Ni5Co3Cu3 (Cm)

This crystal was derived from Ni5Cu6 (C2/m) by replacing 50% of the Cu by Co in an ordered pattern.

How was it computed?
Our DFT code relaxed the cell in PBEsol, with our DFT code's soft PAW datasets, plane waves to 420 eV, Gaussian smearing of 0.1 eV. That geometry also served for the hybrid HSE06 (our DFT code). A copy was also relaxed with the machine-learned potential MACE-MPA-0.

Computing times, on virtual CPUs of a shared AMD EPYC server
Method | k-points | One run
PBEsol (our DFT code) | 10×6×10 | 2.3 min on 4 CPUs
r2SCAN (VASP) | 10×6×10 | not given
mBEEF (VASP) | 10×6×10 | not given
HSE06 (our DFT code) | 10×6×10 | 6.4 min on 16 CPUs
MACE-MPA-0 | n/a | under 1 s on 1 CPU
One run is the wall time to compute the 11-atom cell from scratch, at fixed geometry with those k-points, plus any analysis of its bands, orbitals and charges, which differs between methods.

HSE06 tends to make a metal's bands too wide and its moments too large, so a GGA is often nearer to measurement. Bulk Ni5Co3Cu3 was computed with parallel spins. At its relaxed geometry under PBEsol, the lower of two antiparallel starts ends about 25 meV per magnetic atom higher, and no other order was tried.

Where are the atoms?
data_Ni5Co3Cu3
_symmetry_space_group_name_H-M 'Cm'
_symmetry_Int_Tables_number 8
_cell_length_a 12.633
_cell_length_b 3.477
_cell_length_c 5.503
_cell_angle_alpha 90
_cell_angle_beta 104.67
_cell_angle_gamma 90
loop_
_atom_site_label
_atom_site_fract_x
_atom_site_fract_y
_atom_site_fract_z
Ni1 0.9995 0 0.9971
Ni2 0.7295 0 0.6381
Ni3 0.2735 0 0.3634
Ni4 0.6354 0 0.181
Ni5 0.3637 0 0.8176
Co1 0.9064 0 0.5416
Cu1 0.0914 0 0.4545
Cu2 0.8178 0 0.0902
Co2 0.1829 0 0.9153
Cu3 0.5464 0 0.7283
Co3 0.4535 0 0.2731

What does the calculation predict?
Method | Formation energy (eV/atom) | Spin moment per atom (μB) | Volume per atom (Å³) | Bulk modulus (GPa)
PBEsol | 0.070 | 0.70 | 10.63 | n/a
HSE06 | n/a | 0.93 | n/a | n/a
MACE-MPA-0 | 0.067 | n/a | 11.24 | 185

It has no band gap in PBEsol, and the states at the Fermi level are mainly Co d and Ni d. It has none in HSE06 either.

What is known of its stability?
At 0 K, MACE-MPA-0 finds no imaginary vibration in a supercell of 22 atoms. In PBEsol it is unstable against its elements.